Computed properties of Y2Pd6In (P-3m1)

Y2Pd6In was derived from La2Pd6In (P-3m1) by replacing La by Y.

Method
Our DFT code relaxed the cell in PBEsol, with our DFT code's soft PAW datasets, plane waves to 420 eV, Gaussian smearing of 0.1 eV. A copy was also relaxed with the hybrid HSE06 (our DFT code) and the machine-learned potential SevenNet-0.

Computing times, on virtual CPUs of a shared AMD EPYC server
Method | k-points | One run
PBEsol (our DFT code) | 6×6×5 | 36 s on 1 CPU
r2SCAN (our DFT code) | 6×6×5 | 30 s on 1 CPU
r2SCAN+SOC (VASP) | 6×6×5 | not given
HSE06 (our DFT code) | 6×6×5 | 60 s on 6 CPUs
SevenNet-0 | n/a | under 1 s on 1 CPU
PBEsol+DMFT (w2dynamics) | 8×8×6 | not given
One run is the wall time to compute the 9-atom cell from scratch, at fixed geometry with those k-points, plus any analysis of its bands, orbitals and charges, which differs between methods. DMFT's k-points and times are for primitive cells, which can have fewer atoms, and one run covers its bands and all the iterations of its loop.

HSE06 tends to make a metal's bands too wide and its moments too large, so a GGA is often nearer to measurement. The density of states is a broadened average over interpolated bands, and can be 20% or more from the value at the Fermi level itself.

Structure
The crystal is trigonal (P-3m1). Its primitive cell in extended XYZ format, in Å:
9
Lattice="5.6538 0 0 -2.8269 4.8963 0 0 0 5.956" pbc="T T T"
Pd -1.336 4.036 4.032
Pd 4.163 0.861 1.924
Pd 0 1.722 4.032
Pd 2.827 3.175 1.924
Pd 1.336 4.036 4.032
Pd 1.491 0.861 1.924
In 0 0 0
Y 0 3.264 1.102
Y 2.827 1.632 4.854

Stability
At 0 K, PBEsol finds no imaginary vibration at the zone centre.

Properties
Property | Method and value
Formation energy (eV/atom) | PBEsol gives −0.713, HSE06 gives −0.905, SevenNet-0 gives −0.697
Volume per atom (Å³) | PBEsol gives 18.32, HSE06 gives 18.86, SevenNet-0 gives 19.37
Bulk modulus (GPa) | PBEsol gives 127, HSE06 gives 114, SevenNet-0 gives 101
Density of states at E_F (states/eV per atom) | PBEsol gives 0.38, HSE06 gives 0.30
Shear modulus (GPa) | PBEsol gives 22, HSE06 gives 21, SevenNet-0 gives 9
Highest phonon at Γ (cm⁻¹) | PBEsol gives 267, HSE06 gives 260, SevenNet-0 gives 213

It has no band gap in PBEsol. It has none in HSE06 either. With 8×8×7 k-points in place of 6×6×5, PBEsol gives a density of states at E_F of 0.33 states/eV per atom. Dynamical mean-field theory (PBEsol+DMFT in w2dynamics; U = 5.1 eV and J = 0.7 eV on Pd d) describes the paramagnet at 600 K. Such results depend on U and J. The paramagnet is a Fermi liquid. It has a mass enhancement of 1.0 and no large unscreened d moment.